Relaxed structures: KCuH2O2

Hydrostatic pressure was applied to KCuH2O2. The atoms and the lattice relaxed at each pressure.

KCuH2O2 (C2), at 2.5 GPa, relaxed in PBEsol (Quantum ESPRESSO) (doubtful):
{"group": "C2", "cell": {"a": 7.016, "b": 5.645, "c": 3.779, "beta": 104.95}, "sites": [["Cu", "2b", 0, 0.8299, 0.5], ["H", "4c", 0.2326, 0.9978, 0.9626], ["K", "2b", 0, 0.3292, 0.5], ["O", "4c", 0.2271, 0.8338, 0.8612]]}

KCuH2O2 (C2), at 5 GPa, relaxed in PBEsol (Quantum ESPRESSO) (doubtful):
{"group": "C2", "cell": {"a": 6.886, "b": 5.468, "c": 3.652, "beta": 103.05}, "sites": [["Cu", "2b", 0, 0.8273, 0.5], ["H", "4c", 0.2331, 0.0031, 0.9683], ["K", "2b", 0, 0.3279, 0.5], ["O", "4c", 0.2233, 0.8305, 0.8742]]}

KCuH2O2 (C2), at 10 GPa, relaxed in PBEsol (Quantum ESPRESSO) (doubtful):
{"group": "C2", "cell": {"a": 6.721, "b": 5.238, "c": 3.461, "beta": 100.13}, "sites": [["Cu", "2b", 0, 0.8233, 0.5], ["H", "4c", 0.2347, 0.0108, 0.9755], ["K", "2b", 0, 0.325, 0.5], ["O", "4c", 0.2173, 0.8262, 0.8952]]}
